Relaxed structures: La6As3TeSe2

One point defect at a time was put into La6As3TeSe2: As vacancy (site 2 of 2); La vacancy (next to 3 As, 1 Se and 2 Te). The perfect cell has 36 atoms. Its lattice was held, and the atoms relaxed.

A neutral As vacancy (site 2 of 2) in La6As3TeSe2 (P-1), 36-atom cell, relaxed in r2SCAN:
35
Lattice="-2.1004 4.3828 8.5807 -7.5102 2.1941 -8.5749 -9.6067 -6.5712 0.0067" pbc="T T T"
Se -11.081 0.008 -7.156
As -14.629 -2.194 -5.715
La -11.712 -2.119 -5.051
Te -8.577 -2.203 -4.274
Te -8.54 2.194 -4.278
La -15.016 0.002 -3.599
La -5.415 2.196 -3.619
As -12.092 -0.02 -2.852
La -9.075 -4.384 -1.959
La -9.147 0.003 -1.991
La -9.146 4.388 -1.992
Se -15.635 -2.199 -1.417
Se -6.029 0.012 -1.426
La -12.587 2.185 -0.76
La -12.601 -2.124 -0.694
La -2.993 -0.058 -0.694
As -9.627 -2.193 -0.006
As -0.015 0.004 -0.003
As -9.616 2.194 0.004
La -6.642 -2.18 0.768
La -16.241 -0.005 0.775
La -6.635 2.194 0.766
Se -13.176 0 1.435
Se -3.575 2.192 1.411
La -10.065 -4.372 2.015
La -10.065 0.003 2.009
La -10.059 4.377 2.017
As -7.123 0.002 2.856
As -7.119 4.391 2.864
La -13.811 -2.259 3.538
La -4.21 0.011 3.611
Te -10.677 -2.174 4.304
La -7.505 2.193 4.971
As -4.586 2.217 5.741
Se -8.149 0.003 7.166

A neutral As vacancy (site 2 of 2) in La6As3TeSe2 (P-1), 36-atom cell, relaxed in PBEsol:
35
Lattice="-2.0564 4.3237 8.4525 -7.4067 2.1652 -8.4603 -9.4588 -6.4827 -0.0065" pbc="T T T"
Se -10.919 0.008 -7.065
As -14.42 -2.165 -5.652
La -11.53 -2.091 -5.005
Te -8.45 -2.171 -4.223
Te -8.407 2.165 -4.225
La -14.798 0.004 -3.554
La -5.339 2.167 -3.56
As -11.902 -0.019 -2.829
La -8.931 -4.324 -1.952
La -8.993 0.003 -1.981
La -8.993 4.33 -1.982
Se -15.398 -2.168 -1.421
Se -5.94 0.011 -1.417
La -12.407 2.157 -0.755
La -12.418 -2.096 -0.694
La -2.959 -0.056 -0.679
As -9.479 -2.163 -0.017
As -0.016 0.005 -0.002
As -9.469 2.164 -0.009
La -6.526 -2.15 0.736
La -15.979 -0.006 0.728
La -6.519 2.164 0.733
Se -12.971 -0.002 1.397
Se -3.516 2.165 1.389
La -9.924 -4.313 1.981
La -9.923 0.004 1.975
La -9.919 4.318 1.98
As -7.014 0.003 2.805
As -7.013 4.333 2.813
La -13.586 -2.227 3.459
La -4.127 0.01 3.54
Te -10.505 -2.146 4.227
La -7.392 2.163 4.901
As -4.5 2.187 5.65
Se -8.019 0.003 7.047

A neutral La vacancy (next to 3 As, 1 Se and 2 Te) in La6As3TeSe2 (P-1), 36-atom cell, relaxed in r2SCAN:
35
Lattice="-2.1004 4.3828 8.5807 -7.5102 2.1941 -8.5749 -9.6067 -6.5712 0.0067" pbc="T T T"
As -7.527 2.14 -8.512
Se -11.089 0.002 -7.16
As -14.634 -2.178 -5.738
La -11.699 -2.216 -4.956
Te -8.586 2.218 -4.286
Te -8.577 -2.278 -4.191
La -15.037 0.029 -3.593
La -5.449 2.194 -3.615
As -12.185 -4.38 -2.876
As -12.092 0.001 -2.855
La -9.142 -0.029 -2
La -9.145 4.436 -1.987
Se -15.639 -2.177 -1.415
Se -6.027 -0.001 -1.42
La -12.536 -2.212 -0.786
La -2.927 0.029 -0.782
La -12.559 2.193 -0.751
As -9.614 -2.142 0.034
As -9.588 2.196 0.005
La -6.661 -2.209 0.711
La -16.278 0.026 0.728
La -6.624 2.194 0.76
Se -13.19 -0.005 1.412
Se -3.56 2.203 1.406
La -10.064 -4.349 1.961
La -10.079 0.01 2.053
La -10.089 4.341 2.067
As -7.115 -0.004 2.838
As -7.12 4.381 2.849
La -13.792 -2.156 3.626
La -4.204 0 3.592
Te -10.667 -2.144 4.341
La -7.524 2.17 4.995
As -4.582 2.199 5.722
Se -8.03 -0.002 7.178

A neutral La vacancy (next to 3 As, 1 Se and 2 Te) in La6As3TeSe2 (P-1), 36-atom cell, relaxed in PBEsol:
35
Lattice="-2.0564 4.3237 8.4525 -7.4067 2.1652 -8.4603 -9.4588 -6.4827 -0.0065" pbc="T T T"
As -7.423 2.124 -8.397
Se -10.927 0.003 -7.071
As -14.424 -2.147 -5.671
La -11.52 -2.183 -4.915
Te -8.454 2.192 -4.234
La -14.815 0.026 -3.554
La -5.367 2.165 -3.557
As -11.968 -4.321 -2.848
As -11.902 0.004 -2.833
La -8.989 -0.025 -1.996
La -8.994 4.377 -1.975
Se -15.4 -2.148 -1.418
Se -5.936 0 -1.412
La -12.358 -2.178 -0.783
La -2.897 0.026 -0.763
La -12.379 2.164 -0.752
As -9.46 -2.13 0
As -9.442 2.167 -0.01
La -6.544 -2.179 0.684
La -16.014 0.025 0.692
La -6.511 2.165 0.729
Se -12.984 -0.004 1.371
Se -3.504 2.174 1.385
La -9.922 -4.283 1.941
La -9.934 0.004 2.001
La -9.946 4.279 2.034
As -7.01 -0.004 2.783
As -7.015 4.323 2.797
La -13.569 -2.131 3.538
La -4.127 0.001 3.523
Te -10.503 -2.085 4.288
Te -10.512 2.048 4.327
La -7.407 2.143 4.917
As -4.497 2.168 5.63
Se -7.92 -0.003 7.053
